Relaxed structures: W2Mo2SSe7

Biaxial strain was applied to W2Mo2SSe7 in the (001) plane. Positive strain is tensile. Indices refer to the conventional cell of the ordered crystal (Pm). On the hexagonal axes of the simpler crystal in which S and Se aren't told apart, (001) is of the type {0001}. The atoms and the rest of the lattice relaxed, so that the only stress is the imposed one.

W2Mo2SSe7 (Pm), +1.5% biaxial strain in the (001) plane, relaxed in r2SCAN+D3(BJ) (VASP):
{"group": "Pm", "cell": {"a": 5.771, "b": 3.332, "c": 12.897, "beta": 90.01}, "sites": [["Mo", "1a", 0.3334, 0, 0.7508], ["Mo", "1b", 0.8336, 0.5, 0.7511], ["S", "1a", 0.333, 0, 0.1309], ["Se", "1a", 0.3327, 0, 0.377], ["Se", "1a", 0.6663, 0, 0.8786], ["Se", "1a", 0.667, 0, 0.6233], ["Se", "1b", 0.1665, 0.5, 0.6232], ["Se", "1b", 0.1675, 0.5, 0.8788], ["Se", "1b", 0.8333, 0.5, 0.1187], ["Se", "1b", 0.8338, 0.5, 0.374], ["W", "1a", 0.6625, 0, 0.2467], ["W", "1b", 0.1705, 0.5, 0.2468]]}

W2Mo2SSe7 (Pm), +1.5% biaxial strain in the (001) plane, relaxed in PBE+D3(BJ) (GPAW):
{"group": "Pm", "cell": {"a": 5.73, "b": 3.308, "c": 12.611, "beta": 90.01}, "sites": [["Mo", "1a", 0.3332, 0, 0.7506], ["Mo", "1b", 0.8336, 0.5, 0.751], ["S", "1a", 0.333, 0, 0.1269], ["Se", "1a", 0.3326, 0, 0.3815], ["Se", "1a", 0.666, 0, 0.8825], ["Se", "1a", 0.667, 0, 0.6191], ["Se", "1b", 0.1664, 0.5, 0.619], ["Se", "1b", 0.1677, 0.5, 0.8828], ["Se", "1b", 0.8334, 0.5, 0.1144], ["Se", "1b", 0.8339, 0.5, 0.3786], ["W", "1a", 0.6627, 0, 0.2468], ["W", "1b", 0.1704, 0.5, 0.2468]]}

W2Mo2SSe7 (Pm), +3% biaxial strain in the (001) plane, relaxed in r2SCAN+D3(BJ) (VASP):
{"group": "Pm", "cell": {"a": 5.856, "b": 3.382, "c": 12.819, "beta": 90.01}, "sites": [["Mo", "1a", 0.3334, 0, 0.7508], ["Mo", "1b", 0.8336, 0.5, 0.7511], ["S", "1a", 0.333, 0, 0.1313], ["Se", "1a", 0.3326, 0, 0.3767], ["Se", "1a", 0.6663, 0, 0.8782], ["Se", "1a", 0.667, 0, 0.6237], ["Se", "1b", 0.1665, 0.5, 0.6237], ["Se", "1b", 0.1675, 0.5, 0.8783], ["Se", "1b", 0.8333, 0.5, 0.1193], ["Se", "1b", 0.8338, 0.5, 0.3733], ["W", "1a", 0.662, 0, 0.2467], ["W", "1b", 0.171, 0.5, 0.2468]]}

W2Mo2SSe7 (Pm), +3% biaxial strain in the (001) plane, relaxed in PBE+D3(BJ) (GPAW):
{"group": "Pm", "cell": {"a": 5.814, "b": 3.357, "c": 12.541, "beta": 90.01}, "sites": [["Mo", "1a", 0.3332, 0, 0.7506], ["Mo", "1b", 0.8336, 0.5, 0.7509], ["S", "1a", 0.3331, 0, 0.1275], ["Se", "1a", 0.3326, 0, 0.381], ["Se", "1a", 0.666, 0, 0.8819], ["Se", "1a", 0.667, 0, 0.6196], ["Se", "1b", 0.1664, 0.5, 0.6196], ["Se", "1b", 0.1676, 0.5, 0.8822], ["Se", "1b", 0.8334, 0.5, 0.1152], ["Se", "1b", 0.834, 0.5, 0.3778], ["W", "1a", 0.6623, 0, 0.2468], ["W", "1b", 0.1709, 0.5, 0.2468]]}

W2Mo2SSe7 (Pm), +4.5% biaxial strain in the (001) plane, relaxed in r2SCAN+D3(BJ) (VASP):
{"group": "Pm", "cell": {"a": 5.941, "b": 3.431, "c": 12.743, "beta": 90.01}, "sites": [["Mo", "1a", 0.3334, 0, 0.7508], ["Mo", "1b", 0.8336, 0.5, 0.7511], ["S", "1a", 0.3331, 0, 0.1317], ["Se", "1a", 0.3325, 0, 0.3763], ["Se", "1a", 0.6663, 0, 0.8777], ["Se", "1a", 0.6671, 0, 0.6242], ["Se", "1b", 0.1665, 0.5, 0.6241], ["Se", "1b", 0.1675, 0.5, 0.8779], ["Se", "1b", 0.8332, 0.5, 0.1198], ["Se", "1b", 0.8338, 0.5, 0.3728], ["W", "1a", 0.6615, 0, 0.2467], ["W", "1b", 0.1714, 0.5, 0.2468]]}

W2Mo2SSe7 (Pm), +4.5% biaxial strain in the (001) plane, relaxed in PBE+D3(BJ) (GPAW):
{"group": "Pm", "cell": {"a": 5.899, "b": 3.406, "c": 12.473, "beta": 90.01}, "sites": [["Mo", "1a", 0.3332, 0, 0.7506], ["Mo", "1b", 0.8336, 0.5, 0.7509], ["S", "1a", 0.3332, 0, 0.1281], ["Se", "1a", 0.3325, 0, 0.3805], ["Se", "1a", 0.666, 0, 0.8814], ["Se", "1a", 0.667, 0, 0.6202], ["Se", "1b", 0.1663, 0.5, 0.6201], ["Se", "1b", 0.1675, 0.5, 0.8817], ["Se", "1b", 0.8334, 0.5, 0.1158], ["Se", "1b", 0.8341, 0.5, 0.3771], ["W", "1a", 0.6618, 0, 0.2468], ["W", "1b", 0.1714, 0.5, 0.2468]]}

W2Mo2SSe7 (Pm), +4.5% biaxial strain in the (001) plane, other dimensions held, relaxed in r2SCAN+D3(BJ) (VASP):
{"group": "Pm", "cell": {"a": 5.941, "b": 3.431, "c": 12.978, "beta": 90.01}, "sites": [["Mo", "1a", 0.3334, 0, 0.7508], ["Mo", "1b", 0.8336, 0.5, 0.751], ["S", "1a", 0.333, 0, 0.1339], ["Se", "1a", 0.3326, 0, 0.3743], ["Se", "1a", 0.6665, 0, 0.8756], ["Se", "1a", 0.667, 0, 0.6262], ["Se", "1b", 0.1666, 0.5, 0.6262], ["Se", "1b", 0.1674, 0.5, 0.8757], ["Se", "1b", 0.8333, 0.5, 0.1219], ["Se", "1b", 0.8337, 0.5, 0.3707], ["W", "1a", 0.6616, 0, 0.2468], ["W", "1b", 0.1713, 0.5, 0.247]]}

W2Mo2SSe7 (Pm), +4.5% biaxial strain in the (001) plane, other dimensions held, relaxed in PBE+D3(BJ) (GPAW):
{"group": "Pm", "cell": {"a": 5.899, "b": 3.406, "c": 12.688, "beta": 90.01}, "sites": [["Mo", "1a", 0.3332, 0, 0.7506], ["Mo", "1b", 0.8335, 0.5, 0.7509], ["S", "1a", 0.3331, 0, 0.1301], ["Se", "1a", 0.3326, 0, 0.3786], ["Se", "1a", 0.6661, 0, 0.8794], ["Se", "1a", 0.6669, 0, 0.6221], ["Se", "1b", 0.1664, 0.5, 0.622], ["Se", "1b", 0.1674, 0.5, 0.8796], ["Se", "1b", 0.8335, 0.5, 0.1178], ["Se", "1b", 0.834, 0.5, 0.3751], ["W", "1a", 0.6619, 0, 0.2469], ["W", "1b", 0.1713, 0.5, 0.2469]]}
